Ta2NbIn2Se6 (R32)

The starting structure is a calculated one, made by putting other elements into a structure from the Materials Project or the Crystallography Open Database and relaxing it with the learned potential PET-OMat.

How was it computed?
r2SCAN: meta-GGA DFT (our DFT code), gave the structure
HSE06: hybrid DFT (our DFT code), at the r2SCAN geometry
PBEsol: plane-wave DFT (our DFT code), relaxed for itself
MACE-MPA-0: machine-learned potential, relaxed for itself

Computing times, on virtual CPUs of a shared AMD EPYC server
Method | k-points | One run
r2SCAN (our DFT code) | 6×6×6 | 2.5 min on 1 CPU
r2SCAN (VASP) | 6×6×6 | not given
PBEsol (our DFT code) | 6×6×6 | 93 s on 1 CPU
r2SCAN-L (VASP) | 6×6×6 | not given
HSE06 (our DFT code) | 6×6×6 | 1.8 min on 12 CPUs
MACE-MPA-0 | n/a | under 1 s on 1 CPU
One run is the wall time to compute the 11-atom cell from scratch, at fixed geometry with those k-points, plus any analysis of its bands, orbitals and charges, which differs between methods.

HSE06 tends to make a metal's bands too wide and its moments too large, so a GGA is often nearer to measurement. The density of states is a broadened average over interpolated bands, and can be 20% or more from the value at the Fermi level itself.

Where are the atoms?
Trigonal, R32 (No. 155, hexagonal axes), with a = 6.055 Å, c = 24.869 Å
Se 18f (0.0015, 0.3369, 0.0663)
Nb 3a (0, 0, 0)
In 6c (0, 0, 0.1658)
Ta 6c (0, 0, 0.3331)

What is known of its stability?
At 0 K, PBEsol finds no imaginary vibration at the zone centre.

What does the calculation predict?
Property | Method and value
Formation energy (eV/atom) | r2SCAN gives −0.825, PBEsol gives −0.754, MACE-MPA-0 gives −0.706
Volume per atom (Å³) | r2SCAN gives 23.93, PBEsol gives 22.91, MACE-MPA-0 gives 24.33
Bulk modulus (GPa) | PBEsol gives 55, MACE-MPA-0 gives 42
Density of states within 0.4 eV of E_F (states/eV per atom) | r2SCAN gives 0.32, HSE06 gives 0.27, PBEsol gives 0.34
Shear modulus (GPa) | PBEsol gives 34, MACE-MPA-0 gives 21
Debye temperature from elasticity (K) | PBEsol gives 247, MACE-MPA-0 gives 195
Highest phonon at Γ (cm⁻¹) | PBEsol gives 281, MACE-MPA-0 gives 253

It has no band gap in r2SCAN, and the states at the Fermi level are mainly Ta d and Nb d. It has none in HSE06 either.